Computed properties of Hg2MnPN4 (Fmm2)

Hg2MnPN4 was modelled from Zn2MnPN4 (I-42m) by replacing Zn by Hg.

Method
Our DFT code relaxed the cell in PBEsol, with our DFT code's soft PAW datasets, plane waves to 420 eV, Gaussian smearing of 0.1 eV. A copy was also relaxed with the machine-learned potential MACE-MPA-0 and r2SCAN (our DFT code).

Computing times, on virtual CPUs of a shared AMD EPYC server
Method | k-points | One run
PBEsol (our DFT code) | 6×6×5 | 3.5 min on 1 CPU
r2SCAN (our DFT code) | 6×6×5 | 2.5 min on 1 CPU
r2SCAN-L (VASP) | 6×6×5 | not given
HSE06 (our DFT code) | 6×6×5 | 2.2 min on 16 CPUs
HISS (our DFT code) | 6×6×5 | 2.4 min on 12 CPUs
MACE-MPA-0 | n/a | under 1 s on 1 CPU
PBEsol+DMFT (w2dynamics) | 10×10×10 | not given
One run is the wall time to compute the 16-atom cell from scratch, at fixed geometry with those k-points, plus any analysis of its bands, orbitals and charges, which differs between methods. DMFT's k-points and times are for primitive cells, which can have fewer atoms, and one run covers its bands and all the iterations of its loop.

To within 0.02 Å, the relaxed crystal has the higher symmetry I-42m. In a test of crystals so near a higher symmetry, about one in twenty had stopped over 1 meV per atom short of its minimum. The formation energy's elemental references include antiferromagnetic fcc Mn and orthorhombic P. Bulk Hg2MnPN4 was computed with one antiparallel order, which can lower its symmetry. At its relaxed geometry under PBEsol, the parallel order ends about 20 meV per magnetic atom higher, and no other order was tried.

Properties
Property | PBEsol | MACE-MPA-0 | r2SCAN
Formation energy (eV/atom) | 0.194 | 0.268 | 0.141
Volume per atom (Å³) | 12.64 | 13.34 | 12.90
Bulk modulus (GPa) | 159 | n/a | n/a
Shear modulus (GPa) | 52 | n/a | n/a
Debye temperature from elasticity (K) | 347 | n/a | n/a

It has no band gap in PBEsol. Dynamical mean-field theory (PBEsol+DMFT in w2dynamics; U = 6.8 eV and J = 0.76 eV on Mn d; a static U of 6 eV on N p and 2 eV on P p) describes the paramagnet at 600 K. Such results depend on U and J, and a gap is typically 0.6 eV off. The paramagnet is an insulator, whose states are 22% Mn d just below the gap and 46% just above. It has a gap of about 0.6 eV and unscreened d moments of up to 3.9 μB.

Stability
At 0 K, PBEsol finds a vibration that is very soft or unstable. In PBEsol it is unstable against its elements.

Structure
{"space_group": "Fmm2 (No. 42)", "abc_angstrom": [6.413, 6.414, 9.832], "angles": [90, 90, 90], "sites": [["N", "8d", 0.2778, 0, 0.0866], ["N", "8c", 0, 0.2222, 0.4133], ["P", "4a", 0, 0, 0.4999], ["Mn", "4a", 0, 0, 0.0003], ["Hg", "8b", 0.25, 0.25, 0.25]]}

Mn has 4 N at 1.97 to 1.98 Å; Hg has 4 N at 2.28 Å; P has 4 N at 1.66 Å.